Relaxed structures: GaAl2P3

In GaAl2P3, one Al atom in 8 (site 2 of 4) was replaced by Ge, In or Sn. All runs used one cell of 24 atoms, in which the atoms and the lattice relaxed.

GaAl2P3 (P1), relaxed in PBE (VASP):
24
Lattice="0.0008 3.8861 6.3868 -0.0007 3.8863 -6.3869 -10.088 -1.9432 -0.0011" pbc="T T T"
P -7.846 1.943 -5.597
Ga -7.847 1.943 -3.203
Ga -1.121 1.942 -3.199
Al -4.486 3.887 -3.195
P -8.968 -0.001 -2.391
P -5.601 1.944 -2.391
P -8.968 3.886 -2.391
P -2.246 3.886 -2.389
Al -8.967 0 0.001
Al -2.242 0 0.003
Al -5.602 1.943 0.001
Al -8.967 3.886 0.001
Al -2.242 3.886 0.003
Al -5.602 5.83 0
P -4.484 0 0.802
P -7.845 1.943 0.79
P -1.121 1.943 0.793
P -4.484 3.887 0.802
P -1.121 5.829 0.793
Ga -7.847 1.942 3.184
Ga -1.12 1.942 3.188
Al -4.485 3.887 3.192
P -5.6 1.944 3.996
P -2.245 3.886 3.998

Ge substituting for Al (site 2 of 4) in GaAl2P3 (P1), 1 in 8, relaxed in PBE (VASP):
24
Lattice="0.0107 3.9109 6.3821 0.0012 3.9025 -6.377 -10.1089 -1.9687 -0.0088" pbc="T T T"
P -7.865 1.937 -5.6
Ga -7.869 1.937 -3.202
Ga -1.12 1.949 -3.195
Al -4.479 3.886 -3.179
P -8.983 -0.016 -2.398
P -5.615 1.942 -2.407
P -8.977 3.89 -2.396
P -2.237 3.904 -2.385
Al -9 -0.025 -0.01
Al -2.242 -0.011 0.002
Ge -5.598 1.945 0.037
Al -8.973 3.901 -0.005
Al -2.227 3.923 0.004
Al -5.621 5.855 -0.025
P -4.477 -0.08 0.81
P -7.909 1.928 0.79
P -1.138 1.953 0.789
P -4.468 3.972 0.814
P -1.1 5.865 0.796
Ga -7.861 1.94 3.181
Ga -1.117 1.956 3.183
Al -4.473 3.913 3.2
P -5.597 1.949 3.962
P -2.233 3.909 3.995

In substituting for Al (site 2 of 4) in GaAl2P3 (P1), 1 in 8, relaxed in PBE (VASP):
24
Lattice="-0.0017 3.9106 6.4297 0.0018 3.9109 -6.4299 -10.1546 -1.9555 0.0029" pbc="T T T"
P -7.898 1.958 -5.663
Ga -7.92 1.955 -3.261
Ga -1.123 1.958 -3.216
Al -4.497 3.914 -3.215
P -5.65 1.955 -2.539
P -9.03 0.013 -2.39
P -9.031 3.897 -2.395
P -2.252 3.91 -2.392
Al -9.063 -0.007 0.01
Al -2.236 -0.014 0.001
In -5.653 1.955 -0.007
Al -9.042 3.916 0.006
Al -2.218 3.925 0.005
Al -5.631 5.866 -0.004
P -4.443 -0.093 0.84
P -1.149 1.945 0.808
P -4.435 4.003 0.836
P -1.112 5.877 0.809
P -8.033 1.951 0.862
Ga -7.923 1.956 3.249
Ga -1.13 1.953 3.215
Al -4.497 3.909 3.211
P -5.638 1.957 4.014
P -2.252 3.912 4.032

Sn substituting for Al (site 2 of 4) in GaAl2P3 (P1), 1 in 8, relaxed in PBE (VASP):
24
Lattice="-0.0025 3.9584 6.3927 0.0047 3.9579 -6.3924 -10.1388 -1.982 0.0057" pbc="T T T"
P -7.9 1.983 -5.628
Ga -7.926 1.977 -3.22
Ga -1.126 1.978 -3.191
Al -4.478 3.937 -3.163
P -5.643 1.978 -2.48
P -9.007 0.005 -2.389
P -9.007 3.948 -2.395
P -2.23 3.956 -2.389
Al -5.666 5.938 -0.057
Al -9.061 -0.023 -0.002
Al -2.214 -0.028 -0.002
Al -9.021 3.975 -0.005
Al -2.195 3.984 -0.003
Sn -5.596 1.975 0.089
P -4.433 -0.189 0.846
P -8.049 1.969 0.836
P -1.166 1.971 0.793
P -4.426 4.144 0.841
P -1.102 5.943 0.799
Ga -7.923 1.976 3.23
Ga -1.135 1.98 3.199
Al -4.482 3.978 3.225
P -5.614 1.98 3.939
P -2.237 3.96 4.002
